Relaxed structures: Li5TiP3

In Li5TiP3, every Ti atom was replaced by Ge, Zr or Hf. Each began in the structure of Li5TiP3, and the atoms and the lattice relaxed within its symmetry.

Li5TiP3 (C2/c), relaxed in PBE (VASP):
{"group": "C2/c", "cell": {"a": 13.052, "b": 5.875, "c": 8.226, "beta": 108.37}, "sites": [["Li", "4e", 0, 0.2717, 0.75], ["Li", "8f", 0.1707, 0.2404, 0.0739], ["Li", "8f", 0.1714, 0.2599, 0.5974], ["P", "4a", 0, 0, 0], ["P", "8f", 0.1545, 0.4664, 0.3264], ["Ti", "4e", 0, 0.2337, 0.25]]}

Li5GeP3 (C2/c), unstable to distortion according to a learned potential, relaxed in PBE (VASP):
{"group": "C2/c", "cell": {"a": 12.995, "b": 5.848, "c": 8.323, "beta": 108.29}, "sites": [["Ge", "4e", 0, 0.2616, 0.75], ["Li", "4e", 0, 0.2501, 0.25], ["Li", "8f", 0.1623, 0.2537, 0.5699], ["Li", "8f", 0.1677, 0.2545, 0.089], ["P", "4a", 0, 0, 0], ["P", "8f", 0.1589, 0.4749, 0.8237]]}
